Cubic Sc2AsSb from first principles

Sc2AsSb was built from Sc2AsSb (P63/mmc) by relaxing it anew from a structure of space group P4/mmm, then rearranging the As and Sb atoms into a pattern of space group Fd-3m.

How was it computed?
r2SCAN: meta-GGA DFT (VASP), gave the structure
PBEsol: plane-wave DFT (VASP), relaxed for itself
SevenNet-l3i5: machine-learned potential, relaxed for itself

Computing times, on virtual CPUs of a shared Intel Xeon server
Method | k-points | One run
r2SCAN (VASP) | 5×5×5 | 3.5 min on 4 CPUs
PBEsol (VASP) | 5×5×5 | 5.1 min on 1 CPU
revTPSS (VASP) | 5×5×5 | 6.2 min on 2 CPUs
rMS-RPBEl (VASP) | 5×5×5 | 4.4 min on 2 CPUs
HSE12s (VASP) | 3×3×3 | 13 min on 16 CPUs
HSE06 (VASP) | 6×6×6 | 57 min on 16 CPUs
SevenNet-l3i5 | n/a | under 1 s on 1 CPU
One run is the wall time to compute the 16-atom cell from scratch, at fixed geometry with those k-points, plus any analysis of its bands, orbitals and charges, which differs between methods. HSE06 (VASP) takes its exact exchange from every second k-point along each axis.

What does the calculation predict?
Formation energy (eV/atom): r2SCAN gives −1.349, PBEsol gives −1.180, SevenNet-l3i5 gives −1.142
Volume per atom (Å³): r2SCAN gives 22.95, PBEsol gives 22.08, SevenNet-l3i5 gives 22.95
Bulk modulus (GPa): SevenNet-l3i5 gives 70

It has no band gap in r2SCAN. It has none in HSE06 either. PBEsol in the program GPAW has no result, as it didn't converge within the allowed steps.

What is known of its stability?
At 0 K, SevenNet-l3i5 finds no imaginary vibration at the zone centre.

Where are the atoms?
The crystal is cubic (Fd-3m). Its primitive cell in POSCAR format:
Sc2AsSb
1.0
0 8.0379 0
-8.0379 0 0
4.0189 4.0189 5.6836
Sc As Sb
8 4 4
Direct
0.0068 0.0068 0.0136
0.0203 0.4932 0.9864
0.4797 0.0068 0.0136
0.4932 0.4932 0.9864
0.0068 0.0068 0.4864
0.0068 0.4797 0.4864
0.4932 0.0203 0.5136
0.4932 0.4932 0.5136
0.25 0.75 0
0.25 0.25 0
0.75 0.25 0.5
0.25 0.25 0.5
0.75 0.75 0
0.75 0.25 0
0.75 0.75 0.5
0.25 0.75 0.5

Sc has 3 As at 2.77 and 3 Sb at 2.92 Å.